Relaxed structures: RuCo4Ni3

In RuCo4Ni3, every Ni atom was replaced by Cu, Ag or Ir. Each began in the structure of RuCo4Ni3, and the atoms and the lattice relaxed within its symmetry.

RuCo4Ag3 (Pmmm), held on the lattice of RuCo4Ni3, spin-polarized, relaxed in PBEsol (VASP):
{"group": "Pmmm", "cell": {"a": 3.512, "b": 3.528, "c": 6.931}, "sites": [["Ag", "1a", 0, 0, 0], ["Ag", "2s", 0.5, 0, 0.2498], ["Co", "1f", 0.5, 0.5, 0], ["Co", "1h", 0.5, 0.5, 0.5], ["Co", "2r", 0, 0.5, 0.26], ["Ru", "1c", 0, 0, 0.5]]}
